Relaxed structures: SrMg2Bi2

In SrMg2Bi2, one Sr atom in 5 was replaced by Na, Ca or Y. All runs used one cell of 25 atoms, in which the atoms and the lattice relaxed.

SrMg2Bi2 (P-1), relaxed in r2SCAN:
{"group": "P-1", "cell": {"a": 4.688, "b": 4.689, "c": 7.608, "alpha": 78.85, "beta": 78.81, "gamma": 82.23}, "sites": [["Bi", "2i", 0.3264, 0.3262, 0.254], ["Mg", "2i", 0.2461, 0.754, 0.5], ["Sr", "1a", 0, 0, 0]]}

SrMg2Bi2 (P-1), relaxed in PBEsol:
{"group": "P-1", "cell": {"a": 4.615, "b": 4.616, "c": 7.597, "alpha": 77.7, "beta": 77.63, "gamma": 84.49}, "sites": [["Bi", "2i", 0.3418, 0.3415, 0.2446], ["Mg", "2i", 0.2456, 0.7546, 0.4999], ["Sr", "1a", 0, 0, 0]]}

Na substituting for Sr in SrMg2Bi2 (P-1), 1 in 5, relaxed in r2SCAN:
{"group": "P-1", "cell": {"a": 9.683, "b": 9.797, "c": 10.73, "alpha": 88.76, "beta": 64.28, "gamma": 62.11}, "sites": [["Bi", "2i", 0.0325, 0.3659, 0.3496], ["Bi", "2i", 0.171, 0.8305, 0.2507], ["Bi", "2i", 0.2319, 0.5648, 0.9534], ["Bi", "2i", 0.365, 0.0297, 0.8508], ["Bi", "2i", 0.4365, 0.7653, 0.55], ["Mg", "2i", 0.1008, 0.8521, 0.5503], ["Mg", "2i", 0.1012, 0.3446, 0.0487], ["Mg", "2i", 0.2998, 0.5503, 0.6544], ["Mg", "2i", 0.3001, 0.0496, 0.1489], ["Mg", "2i", 0.4967, 0.2493, 0.7502], ["Na", "1a", 0, 0, 0], ["Sr", "2i", 0.1939, 0.2031, 0.6102], ["Sr", "2i", 0.4061, 0.3939, 0.1948]]}

Na substituting for Sr in SrMg2Bi2 (P-1), 1 in 5, relaxed in PBEsol:
{"group": "P-1", "cell": {"a": 9.784, "b": 9.92, "c": 10.435, "alpha": 89.69, "beta": 62.32, "gamma": 61.68}, "sites": [["Bi", "2i", 0.0198, 0.3729, 0.3648], ["Bi", "2i", 0.1828, 0.824, 0.2363], ["Bi", "2i", 0.2179, 0.5737, 0.9682], ["Bi", "2i", 0.3782, 0.0234, 0.8367], ["Bi", "2i", 0.4257, 0.7716, 0.5625], ["Mg", "2i", 0.1016, 0.8521, 0.5503], ["Mg", "2i", 0.1017, 0.3455, 0.0497], ["Mg", "2i", 0.2996, 0.5509, 0.6542], ["Mg", "2i", 0.2996, 0.0501, 0.15], ["Mg", "2i", 0.4963, 0.2504, 0.7508], ["Na", "1a", 0, 0, 0], ["Sr", "2i", 0.1926, 0.2049, 0.6121], ["Sr", "2i", 0.4069, 0.3929, 0.1932]]}

Ca substituting for Sr in SrMg2Bi2 (P-1), 1 in 5, relaxed in r2SCAN:
{"group": "P-1", "cell": {"a": 9.603, "b": 9.726, "c": 10.868, "alpha": 86.69, "beta": 65.08, "gamma": 61.31}, "sites": [["Bi", "2i", 0.0385, 0.3645, 0.3455], ["Bi", "2i", 0.1621, 0.8395, 0.2528], ["Bi", "2i", 0.2361, 0.5674, 0.9458], ["Bi", "2i", 0.3533, 0.0364, 0.8599], ["Bi", "2i", 0.4398, 0.7634, 0.5415], ["Ca", "1a", 0, 0, 0], ["Mg", "2i", 0.0986, 0.8518, 0.5477], ["Mg", "2i", 0.1, 0.3488, 0.0527], ["Mg", "2i", 0.2997, 0.0551, 0.1503], ["Mg", "2i", 0.3011, 0.5486, 0.6515], ["Mg", "2i", 0.4945, 0.2529, 0.7524], ["Sr", "2i", 0.1978, 0.1997, 0.6039], ["Sr", "2i", 0.401, 0.3997, 0.2012]]}

Ca substituting for Sr in SrMg2Bi2 (P-1), 1 in 5, relaxed in PBEsol:
{"group": "P-1", "cell": {"a": 9.57, "b": 9.685, "c": 10.661, "alpha": 87.58, "beta": 64.65, "gamma": 61.46}, "sites": [["Bi", "2i", 0.0329, 0.3706, 0.3541], ["Bi", "2i", 0.1673, 0.8347, 0.2441], ["Bi", "2i", 0.2304, 0.574, 0.9549], ["Bi", "2i", 0.3581, 0.0304, 0.852], ["Bi", "2i", 0.4353, 0.7689, 0.5492], ["Ca", "1a", 0, 0, 0], ["Mg", "2i", 0.0988, 0.8519, 0.5471], ["Mg", "2i", 0.1002, 0.3487, 0.053], ["Mg", "2i", 0.2997, 0.0562, 0.1506], ["Mg", "2i", 0.3014, 0.5485, 0.6521], ["Mg", "2i", 0.4934, 0.2533, 0.7532], ["Sr", "2i", 0.197, 0.2002, 0.6048], ["Sr", "2i", 0.3999, 0.4011, 0.2021]]}

Y substituting for Sr in SrMg2Bi2 (P-1), 1 in 5, relaxed in r2SCAN:
{"group": "P-1", "cell": {"a": 9.534, "b": 9.657, "c": 10.824, "alpha": 86.44, "beta": 65.64, "gamma": 61.19}, "sites": [["Bi", "2i", 0.0397, 0.366, 0.3483], ["Bi", "2i", 0.1608, 0.842, 0.2463], ["Bi", "2i", 0.232, 0.5766, 0.9477], ["Bi", "2i", 0.3462, 0.038, 0.8614], ["Bi", "2i", 0.4387, 0.7653, 0.5395], ["Mg", "2i", 0.0967, 0.8521, 0.5469], ["Mg", "2i", 0.0979, 0.3523, 0.0569], ["Mg", "2i", 0.2995, 0.0583, 0.1515], ["Mg", "2i", 0.3006, 0.5491, 0.6509], ["Mg", "2i", 0.4913, 0.2565, 0.7561], ["Sr", "2i", 0.1977, 0.1993, 0.6041], ["Sr", "2i", 0.4019, 0.3989, 0.2019], ["Y", "1a", 0, 0, 0]]}

Y substituting for Sr in SrMg2Bi2 (P-1), 1 in 5, relaxed in PBEsol:
{"group": "P-1", "cell": {"a": 9.53, "b": 9.65, "c": 10.615, "alpha": 87.07, "beta": 64.67, "gamma": 61.08}, "sites": [["Bi", "2i", 0.0328, 0.372, 0.3569], ["Bi", "2i", 0.1671, 0.8383, 0.2378], ["Bi", "2i", 0.2254, 0.5834, 0.9573], ["Bi", "2i", 0.3508, 0.0314, 0.8539], ["Bi", "2i", 0.4338, 0.771, 0.5474], ["Mg", "2i", 0.0976, 0.8515, 0.5456], ["Mg", "2i", 0.0978, 0.3524, 0.0571], ["Mg", "2i", 0.3003, 0.0598, 0.152], ["Mg", "2i", 0.3013, 0.5492, 0.6515], ["Mg", "2i", 0.4894, 0.2564, 0.7574], ["Sr", "2i", 0.1951, 0.2009, 0.6066], ["Sr", "2i", 0.4011, 0.3996, 0.2019], ["Y", "1a", 0, 0, 0]]}
